Relaxed structures: MnP

Films of MnP with (100) faces were cut to different thicknesses. Each has the bulk's composition, and bare surfaces. The in-plane lattice was held at the bulk's, and all atoms relaxed.

The (100) surface of MnP (Pnma), 5.1 Å film, spin-polarized, relaxed in PBEsol (GPAW):
8
Lattice="3.0896 0 0 0 5.809 0 0 0 17.4795" pbc="T T F"
P 2.317 5.434 6.507
Mn 2.317 1.757 7.428
Mn 0.772 4.029 7.45
P 0.772 0.398 8.378
P 2.317 3.303 9.101
Mn 2.317 1.124 10.029
Mn 0.772 4.662 10.051
P 0.772 2.53 10.973

The (100) surface of MnP (Pnma), 7.7 Å film, spin-polarized, relaxed in PBEsol (GPAW):
12
Lattice="3.0896 0 0 0 5.809 0 0 0 20.0503" pbc="T T F"
P 2.317 5.419 6.519
Mn 2.317 1.729 7.437
Mn 0.772 4.039 7.461
P 0.772 0.375 8.374
P 2.317 3.303 9.058
Mn 2.317 1.134 9.997
Mn 0.772 4.675 10.054
P 0.772 2.506 10.992
P 2.317 5.434 11.676
Mn 2.317 1.77 12.59
Mn 0.772 4.08 12.613
P 0.772 0.39 13.532

The (100) surface of MnP (Pnma), 10.3 Å film, spin-polarized, relaxed in PBEsol (GPAW):
16
Lattice="3.0896 0 0 0 5.809 0 0 0 22.6211" pbc="T T F"
P 2.317 5.428 6.526
Mn 2.317 1.73 7.449
Mn 0.772 4.032 7.455
P 0.772 0.375 8.365
P 2.317 3.314 9.054
Mn 2.317 1.148 9.984
Mn 0.772 4.688 10.042
P 0.772 2.522 10.976
P 2.317 5.426 11.646
Mn 2.317 1.783 12.579
Mn 0.772 4.052 12.637
P 0.772 0.409 13.567
P 2.317 3.28 14.256
Mn 2.317 1.128 15.166
Mn 0.772 4.635 15.172
P 0.772 2.523 16.095
